FeCo4Mn (P3m1)

FeCo4Mn was modelled from FeCo4Ni (P3m1; itself made from Co by substitution) by replacing Ni by Mn.

How was it computed?
Structure relaxed by r2SCAN in our DFT code. Relaxed separately: the hybrid HSE06 (our DFT code) and PBEsol (our DFT code).

Computing times, on virtual CPUs of a shared AMD EPYC server
Method | k-points | One run
r2SCAN (our DFT code) | 18×18×3 | 2.8 min on 1 CPU
PBEsol (our DFT code) | 18×18×3 | 98 s on 1 CPU
LAK (VASP) | 18×18×3 | not given
TASK (VASP) | 18×18×3 | not given
HSE06 (our DFT code) | 15×15×3 | 54 s on 16 CPUs
PBEsol+DMFT (w2dynamics) | 24×24×4 | not given
One run is the wall time to compute the 6-atom cell from scratch, at fixed geometry with those k-points, plus any analysis of its bands, orbitals and charges, which differs between methods. DMFT's k-points and times are for primitive cells, which can have fewer atoms, and one run covers its bands and all the iterations of its loop.

r2SCAN tends to overstate a metal's moments. The formation energy's elemental references include antiferromagnetic fcc Mn. HSE06 tends to make a metal's bands too wide and its moments too large, so a GGA is often nearer to measurement. The density of states is a broadened average over interpolated bands, and can be 20% or more from the value at the Fermi level itself. Bulk FeCo4Mn was computed with parallel spins. At its relaxed geometry under PBEsol, the lower of two antiparallel starts ends within 15 meV per magnetic atom, so the true order is left open. That test may not hold for r2SCAN, which finds much larger moments.

What does the calculation predict?
Property | r2SCAN | HSE06 | PBEsol
Formation energy (eV/atom) | 0.114 | 0.025 | 0.027
Spin moment per atom (μB) | 2.25 | 2.51 | 0.89
Volume per atom (Å³) | 11.50 | 12.78 | 10.23
Bulk modulus (GPa) | n/a | n/a | 207
Density of states at E_F (states/eV per atom) | 1.02 | 0.37 | 1.34

It has no band gap in r2SCAN, and the states at the Fermi level are mainly Co d. It has none in HSE06 either. The machine-learned potential SevenNet-l3i5 disagrees on the bulk modulus, giving 151 GPa. Dynamical mean-field theory (PBEsol+DMFT in w2dynamics; U = 7.3 eV and J = 0.88 eV on Co d; U = 6.6 eV and J = 0.82 eV on Fe d; U = 6 eV and J = 0.76 eV on Mn d) describes the paramagnet at 600 K. Such results depend on U and J. The paramagnet is a metal whose carriers scatter off the localised d electrons of Mn, so no mass enhancement is given. It has unscreened d moments of up to 2.4 μB.

What is known of its stability?
At 0 K, r2SCAN finds it unstable, with imaginary vibration at the zone centre (down to 187i cm⁻¹), though PBEsol finds no imaginary vibration at the zone centre. In r2SCAN it is unstable against its elements.

Where are the atoms?
Trigonal, P3m1 (No. 156), with a = 2.527 Å, c = 12.468 Å
Fe 1b (1/3, 2/3, 0.0884)
Co 1c (2/3, 1/3, 0.2578), 1b (1/3, 2/3, 0.4166), 1c (2/3, 1/3, 0.5740), 1c (2/3, 1/3, 0.9185)
Mn 1b (1/3, 2/3, 0.7448)